Relaxed structures: YVO4

In YVO4, one Y atom in 4 was replaced by Ce, Gd or Re. All runs used one cell of 24 atoms, in which the atoms and the lattice relaxed.

YVO4 (started in I41/a), relaxed in GAM (VASP):
{"group": "C2/c", "cell": {"a": 7.182, "b": 11.407, "c": 5.08, "beta": 134.93}, "sites": [["O", "8f", 0.1437, 0.2041, 0.1397], ["O", "8f", 0.2457, 0.4541, 0.3516], ["V", "4e", 0, 0.1247, 0.25], ["Y", "4e", 0, 0.375, 0.75]]}

Gd substituting for Y in YVO4 (I41/a), 1 in 4, spin-polarized, relaxed in PBEsol (our DFT code):
24
Lattice="-2.5076 -2.5075 -5.5866 2.5076 2.5075 -5.5866 5.0155 -5.0153 0" pbc="T T T"
O 3.789 -3.233 -10.268
O 1.241 -1.77 -10.281
O 3.235 -3.736 -7.483
O 1.793 -1.268 -7.461
O 0.743 -3.749 -6.485
O 5.736 -3.734 -6.486
O -0.743 -1.266 -6.485
O 4.295 -1.281 -6.486
V 5.01 -5.01 -5.586
Y 2.513 -2.512 -5.587
O 3.734 -4.29 -4.681
O 1.266 -0.738 -4.694
O 1.283 -3.231 -3.689
O 6.279 -3.227 -3.713
O -1.283 -1.784 -3.689
O 3.752 -1.789 -3.713
Y 2.508 -5.015 -2.793
V 0 -2.508 -2.792
V 5.015 -2.508 -2.794
Gd 2.508 0 -2.794
O 4.288 -3.787 -1.896
O 0.715 -1.24 -1.875
Y 5.011 -5.01 0
V 2.513 -2.512 0

Gd substituting for Y in YVO4 (I41/a), 1 in 4, spin-polarized, relaxed in GAM (VASP):
24
Lattice="-2.5486 -2.5494 -5.732 2.5486 2.5494 -5.732 5.0953 -5.0969 0" pbc="T T T"
O 3.85 -3.273 -10.559
O 1.267 -1.807 -10.576
V 2.548 0 -8.589
O 3.276 -3.796 -7.705
O 1.837 -1.285 -7.668
O 0.752 -3.813 -6.629
O 5.813 -3.795 -6.633
O -0.753 -1.285 -6.629
O 4.378 -1.3 -6.633
V 0.007 -5.102 -5.735
V 5.087 -5.092 -5.735
Y 2.556 -2.555 -5.732
Y 7.636 -2.541 -5.732
O 3.793 -4.373 -4.827
O 1.281 -0.742 -4.844
O 1.302 -3.271 -3.756
O 6.376 -3.261 -3.795
O -1.303 -1.827 -3.756
O 3.816 -1.835 -3.795
Y 2.547 -5.097 -2.867
V 5.096 -2.548 -2.869
Gd 2.548 0 -2.867
O 4.367 -3.849 -1.973
O 0.71 -1.264 -1.936

Gd substituting for Y in YVO4 (I41/a), 1 in 4, spin-polarized, relaxed in r2SCAN (our DFT code):
24
Lattice="-2.5194 -2.5193 -5.6227 2.5194 2.5193 -5.6227 5.0392 -5.039 0" pbc="T T T"
O 1.253 -1.784 -10.354
O 3.802 -3.242 -10.34
V 2.52 0 -8.433
O 3.244 -3.758 -7.538
O 1.807 -1.269 -7.516
O 0.741 -3.772 -6.52
O 5.757 -3.757 -6.522
O -0.741 -1.267 -6.52
O 4.322 -1.282 -6.522
V 0.006 -5.044 -5.622
V 5.033 -5.034 -5.622
Y 2.525 -2.524 -5.623
O 3.757 -4.316 -4.717
O 1.267 -0.736 -4.731
O 1.284 -3.24 -3.706
O 6.304 -3.236 -3.731
O -1.284 -1.799 -3.706
O 3.774 -1.803 -3.731
Y 2.52 -5.039 -2.811
V 5.039 -2.52 -2.813
Gd 2.52 0 -2.812
O 4.314 -3.8 -1.915
O 0.712 -1.251 -1.893
Y 5.034 -5.034 0

Gd substituting for Y in YVO4 (I41/a), 1 in 4, spin-polarized, relaxed in HISS (our DFT code):
24
Lattice="-2.5056 -2.5056 -5.6028 2.5056 2.5056 -5.6028 5.0113 -5.0114 0" pbc="T T T"
O 3.774 -3.213 -10.312
O 1.253 -1.785 -10.328
V 2.506 0 -8.402
O 3.214 -3.745 -7.521
O 1.811 -1.254 -7.497
O 0.727 -3.759 -6.487
O 5.712 -3.744 -6.49
O -0.727 -1.253 -6.487
O 4.311 -1.268 -6.49
V 0.007 -5.016 -5.603
V 5.005 -5.006 -5.603
Y 2.512 -2.511 -5.603
O 3.743 -4.304 -4.709
O 1.252 -0.72 -4.725
O 1.27 -3.21 -3.684
O 6.262 -3.205 -3.71
O -1.27 -1.801 -3.684
O 3.761 -1.806 -3.71
Y 2.506 -5.011 -2.801
V 5.011 -2.506 -2.804
Gd 2.506 0 -2.802
O 4.303 -3.772 -1.918
O 0.695 -1.251 -1.894
Y 5.005 -5.006 0

Gd substituting for Y in YVO4 (I41/a), 1 in 4, spin-polarized, relaxed in HSE06 (our DFT code):
24
Lattice="-2.5135 -2.5135 -5.63 2.5135 2.5135 -5.63 5.0272 -5.0272 0" pbc="T T T"
O 3.791 -3.225 -10.362
O 1.252 -1.788 -10.378
V 2.514 0 -8.442
O 3.227 -3.752 -7.558
O 1.814 -1.263 -7.533
O 0.732 -3.765 -6.518
O 5.732 -3.751 -6.522
O -0.732 -1.262 -6.518
O 4.322 -1.276 -6.522
V 0.007 -5.032 -5.63
V 5.021 -5.023 -5.63
Y 2.52 -2.519 -5.63
Y 7.534 -2.509 -5.63
O 3.75 -4.316 -4.732
O 1.261 -0.725 -4.748
O 1.279 -3.222 -3.701
O 6.286 -3.217 -3.729
O -1.279 -1.805 -3.701
O 3.768 -1.81 -3.729
Y 2.514 -5.027 -2.814
V 5.027 -2.514 -2.818
Gd 2.514 0 -2.816
O 4.314 -3.789 -1.928
O 0.699 -1.251 -1.903
